Computed properties of Sn2HfH8 (C2/m)

This crystal was derived from Sn2HfF8 (C2/m) by replacing F by H.

How was it computed?
The geometry is from rev-vdW-DF2 (VASP, 520 eV cutoff) under symmetry constraints.

Computing times, on virtual CPUs of a shared Intel Xeon server
Method | k-points | One run
rev-vdW-DF2 (VASP) | 5×5×7 | 3.1 min on 8 CPUs
r2SCAN+rVV10 (VASP) | 5×5×7 | 4.2 min on 4 CPUs
HSE06 (VASP) | 3×3×4 | 2.6 min on 16 CPUs
One run is the wall time to compute the 11-atom cell from scratch, at fixed geometry with those k-points, plus any analysis of its bands, orbitals and charges, which differs between methods.

The cell's proportions changed by 97% as it relaxed. A machine-learned potential finds that this structure, once disturbed, distorts and gains at least 60 meV per atom. The relaxed crystal lies within 0.1 Å of the higher symmetry Cmmm. In a test of crystals so near a higher symmetry, about one in twenty had stopped over 1 meV per atom short of its minimum. The density of states is a broadened average over interpolated bands, and can be 20% or more from the value at the Fermi level itself.

What does the calculation predict?
Property | rev-vdW-DF2
Formation energy (eV/atom) | 0.209
Volume per atom (Å³) | 11.26
Density of states within 0.4 eV of E_F (states/eV per atom) | 0.18

It has no band gap in rev-vdW-DF2, and the states at the Fermi level are mainly Hf d and Sn p.

What is known of its stability?
In rev-vdW-DF2 it is unstable against its elements.

Where are the atoms?
Monoclinic, C2/m (No. 12), with a = 9.610 Å, b = 7.211 Å, c = 3.574 Å, β = 90.1°
H 4i (0.109, 0, 0.500), 4i (0.389, 0, 0.505), 8j (0.383, 0.266, 0.003)
Sn 4i (0.312, 0, 0.005)
Hf 2a (0, 0, 0)